Trigonal Zr3S2Se3Te from first principles

This crystal was derived from Hf3S2Se3Te (P3m1; itself made from HfSe2 by substitution) by replacing Hf by Zr.

How was it computed?
Our DFT code relaxed the cell in rVV10, with our DFT code's soft PAW datasets, plane waves to 420 eV, Gaussian smearing of 0.1 eV. That geometry also served for the hybrid HSE06 (our DFT code). A copy was also relaxed with r2SCAN+rVV10 (our DFT code).

Computing times, on virtual CPUs of a shared AMD EPYC server
Method | k-points | One run
rVV10 (our DFT code) | 9×9×2 | 34 s on 1 CPU
r2SCAN+rVV10 (our DFT code) | 9×9×2 | 32 s on 1 CPU
r2SCAN-L (VASP) | 9×9×2 | not given
HSE06 (our DFT code) | 9×9×2 | 70 s on 6 CPUs
HSE12s+SOC (our DFT code) | 9×9×2 | 4.9 min on 16 CPUs
One run is the wall time to compute the 9-atom cell from scratch, at fixed geometry with those k-points, plus any analysis of its bands, orbitals and charges, which differs between methods.

The formation energy's elemental references include the S8 molecule. HSE06 tends to make a metal's bands too wide and its moments too large, so a GGA is often nearer to measurement. The density of states is a broadened average over interpolated bands, and can be 20% or more from the value at the Fermi level itself. The geometry comes from the rVV10 functional, which tends to make lattice constants too large, by up to about 3%.

What does the calculation predict?
Property | Method and value
Formation energy (eV/atom) | rVV10 gives −1.359, r2SCAN+rVV10 gives −1.582
Volume per atom (Å³) | rVV10 gives 25.86, r2SCAN+rVV10 gives 25.53
Bulk modulus (GPa) | rVV10 gives 35, r2SCAN+rVV10 gives 33
Density of states at E_F (states/eV per atom) | rVV10 gives 0.22, HSE06 gives 0.14, r2SCAN+rVV10 gives 0.18

It has no band gap in rVV10, and the states at the Fermi level are mainly Zr d. It has none in HSE06 or HSE12s+SOC either. Local-orbital LDA in the program SIESTA disagrees on the volume per atom, giving 23.51 Å³.

What is known of its stability?
At 0 K, rVV10 finds no imaginary vibration at the zone centre.

Where are the atoms?
The crystal is trigonal (P3m1). Its primitive cell in POSCAR format:
Zr3S2Se3Te
1.0
-1.9012 3.2929 0
-1.9012 -3.2929 0
0 0 18.5888
S Se Te Zr
2 3 1 3
Direct
0.6667 0.3333 0.2502
0.6667 0.3333 0.9284
0.3333 0.6667 0.091
0.6667 0.3333 0.5727
0.3333 0.6667 0.4126
0.3333 0.6667 0.7613
0 0 0.0031
0 0 0.3243
0 0 0.6564